Relaxed structures: InGa4N2As3

Films of InGa4N2As3 with (11-20) faces were cut to different thicknesses. Each has the bulk's composition, and bare surfaces. Indices refer to the conventional cell of the ordered crystal (R3m). The in-plane lattice was held at the bulk's, and all atoms relaxed.

InGa4N2As3 (R3m), relaxed in r2SCAN:
{"group": "R3m", "cell": {"a": 3.743, "c": 46.805}, "sites": [["As", "3a", 0, 0, 0.0524], ["As", "3a", 0, 0, 0.2417], ["As", "3a", 0, 0, 0.6472], ["Ga", "3a", 0, 0, 0.0007], ["Ga", "3a", 0, 0, 0.1893], ["Ga", "3a", 0, 0, 0.595], ["Ga", "3a", 0, 0, 0.8043], ["In", "3a", 0, 0, 0.4143], ["N", "3a", 0, 0, 0.4599], ["N", "3a", 0, 0, 0.8454]]}

The (11-20) surface of InGa4N2As3 (R3m), 3.7 Å film, relaxed in r2SCAN:
20
Lattice="15.7504 -0.0194 0 -0.8817 6.4233 0 0 0 14.8613" pbc="T T F"
As 13.203 2.327 5.848
As 0.146 5.384 6.033
As 3.938 1.92 6.143
Ga 15.198 3.208 6.997
Ga 2.257 6.203 6.998
Ga 6.089 2.42 7.207
In 12.17 0.419 7.346
N 9.274 6.26 7.33
Ga 9.03 1.311 7.438
N 6.756 4.166 7.364
Ga 8.589 4.523 7.424
N 7.197 0.955 7.498
N 9.714 3.049 7.532
In 11.729 3.631 7.515
Ga 5.648 5.632 7.655
Ga 15.638 -0.003 7.865
Ga 2.698 2.992 7.863
As 3.497 5.132 8.718
As 0.587 2.173 8.828
As 12.762 5.539 9.013

The (11-20) surface of InGa4N2As3 (R3m), 3.7 Å film, relaxed in PBEsol:
20
Lattice="15.8037 -0.0001 0 -0.8768 6.3877 0 0 0 14.8613" pbc="T T F"
As 13.265 2.31 5.858
As 0.172 5.336 6.016
As 3.958 1.91 6.122
Ga 15.245 3.21 7.035
Ga 2.265 6.175 7.021
Ga 6.101 2.426 7.207
N 9.314 6.25 7.332
In 12.207 0.427 7.368
Ga 9.057 1.326 7.436
N 6.783 4.165 7.36
Ga 8.618 4.52 7.425
N 7.221 0.971 7.501
N 9.753 3.056 7.53
In 11.769 3.621 7.494
Ga 5.663 5.62 7.655
Ga 15.683 0.016 7.827
Ga 2.703 2.981 7.841
As 3.519 5.104 8.739
As 0.61 2.142 8.846
As 12.827 5.504 9.003

The (11-20) surface of InGa4N2As3 (R3m), 5.6 Å film, relaxed in r2SCAN (doubtful: the cell's symmetry or starting geometry may have kept it from a lower structure):
30
Lattice="15.7504 -0.0194 0 -0.8817 6.4233 0 0 0 16.7227" pbc="T T F"
As 12.743 2.945 5.888
As 4.074 1.81 6.107
As 0.068 5.579 6.06
In 11.91 0.584 6.548
Ga 15.067 3.318 6.612
Ga 2.394 6.021 6.63
N 9.04 6.403 6.839
N 6.829 4.04 6.862
Ga 6.336 2.205 6.991
Ga 8.618 4.565 7.036
N 7.195 0.95 8.361
Ga 9.175 1.069 8.361
As 0.61 2.184 8.361
Ga 3.132 2.451 8.361
N 9.554 3.28 8.361
In 11.746 3.511 8.361
As 3.606 4.835 8.361
Ga 6.033 5.134 8.361
As 12.597 5.956 8.361
Ga -0.699 6.203 8.361
Ga 6.336 2.205 9.731
Ga 8.618 4.565 9.687
N 6.829 4.04 9.861
N 9.04 6.403 9.883
Ga 15.067 3.318 10.11
Ga 2.394 6.021 10.092
In 11.91 0.584 10.175
As 4.074 1.81 10.616
As 0.068 5.579 10.663
As 12.743 2.945 10.835

The (11-20) surface of InGa4N2As3 (R3m), 5.6 Å film, relaxed in PBEsol (doubtful: the cell's symmetry or starting geometry may have kept it from a lower structure):
30
Lattice="15.8037 -0.0001 0 -0.8768 6.3877 0 0 0 16.7227" pbc="T T F"
As 12.784 2.957 5.905
As 4.089 1.815 6.102
As 0.075 5.559 6.056
In 11.951 0.594 6.569
Ga 15.116 3.319 6.63
Ga 2.408 5.989 6.642
N 9.956 0.003 6.833
N 6.854 4.037 6.854
Ga 6.352 2.204 6.998
Ga 8.649 4.555 7.041
N 7.222 0.938 8.361
Ga 9.212 1.091 8.361
As 0.626 2.158 8.361
Ga 3.155 2.411 8.361
N 9.585 3.259 8.361
In 11.779 3.488 8.361
As 3.636 4.801 8.361
Ga 6.069 5.139 8.361
As 12.659 5.926 8.361
Ga -0.679 6.136 8.361
Ga 6.352 2.204 9.725
Ga 8.649 4.555 9.682
N 9.956 0.003 9.89
N 6.854 4.037 9.869
Ga 15.116 3.319 10.092
Ga 2.408 5.989 10.081
In 11.951 0.594 10.154
As 4.089 1.815 10.621
As 0.075 5.559 10.667
As 12.784 2.957 10.818

The (11-20) surface of InGa4N2As3 (R3m), 7.4 Å film, relaxed in r2SCAN:
40
Lattice="15.7504 -0.0194 0 -0.8817 6.4233 0 0 0 18.584" pbc="T T F"
As 13.012 2.601 5.479
As -0.052 5.596 5.893
As 3.92 2.044 5.984
Ga 15.112 3.286 6.513
In 12.132 0.424 6.629
Ga 2.183 6.276 6.6
N 9.262 6.215 6.918
Ga 6.109 2.378 7.021
N 6.804 4.117 7.187
Ga 8.66 4.469 7.194
Ga 9.062 1.26 7.267
N 7.224 0.935 7.375
N 9.731 2.982 7.475
Ga 5.764 5.606 7.511
In 11.801 3.365 7.746
Ga 2.979 2.781 8.101
Ga -0.826 6.257 8.146
As 0.583 2.226 8.32
As 3.485 5.15 8.294
As 12.544 5.716 8.52
As 12.985 2.505 10.064
As 3.926 1.938 10.29
As 0.142 5.438 10.264
Ga -0.385 3.046 10.438
Ga 2.538 5.993 10.483
In 12.242 0.153 10.838
Ga 6.205 2.394 11.073
N 9.291 6.193 11.109
N 6.783 4.146 11.209
Ga 8.621 4.471 11.317
N 7.245 0.906 11.397
Ga 9.101 1.257 11.39
Ga 5.668 5.589 11.563
N 9.703 3.004 11.666
Ga 2.624 3.064 11.984
In 11.691 3.635 11.955
Ga 15.552 0.074 12.071
As 3.479 5.256 12.6
As 0.389 2.384 12.691
As 12.572 5.813 13.105

The (11-20) surface of InGa4N2As3 (R3m), 7.4 Å film, relaxed in PBEsol:
40
Lattice="15.8037 -0.0001 0 -0.8768 6.3877 0 0 0 18.584" pbc="T T F"
As 13.073 2.568 5.477
As -0.055 5.571 5.878
As 3.943 2.048 5.971
Ga 15.156 3.285 6.536
Ga 2.181 6.257 6.613
In 12.184 0.425 6.69
N 9.308 6.199 6.916
Ga 6.124 2.378 7.041
N 6.833 4.11 7.198
Ga 8.689 4.463 7.206
Ga 9.095 1.269 7.272
N 7.254 0.947 7.386
N 9.772 2.985 7.477
Ga 5.78 5.589 7.52
In 11.839 3.37 7.701
Ga 2.993 2.764 8.089
Ga -0.819 6.208 8.136
As 0.598 2.208 8.333
As 3.495 5.133 8.303
As 12.608 5.679 8.577
As 13.047 2.485 10.007
As 3.934 1.94 10.281
As 0.159 5.402 10.251
Ga -0.38 3.015 10.448
Ga 2.555 5.958 10.495
In 12.277 0.176 10.883
Ga 6.218 2.395 11.064
N 9.333 6.179 11.107
N 6.816 4.14 11.198
Ga 8.657 4.463 11.312
N 7.271 0.916 11.386
Ga 9.128 1.27 11.378
Ga 5.686 5.572 11.543
N 9.747 3.005 11.668
In 11.746 3.619 11.894
Ga 15.595 0.091 12.048
Ga 2.619 3.064 11.971
As 3.504 5.242 12.613
As 0.383 2.377 12.706
As 12.635 5.762 13.107
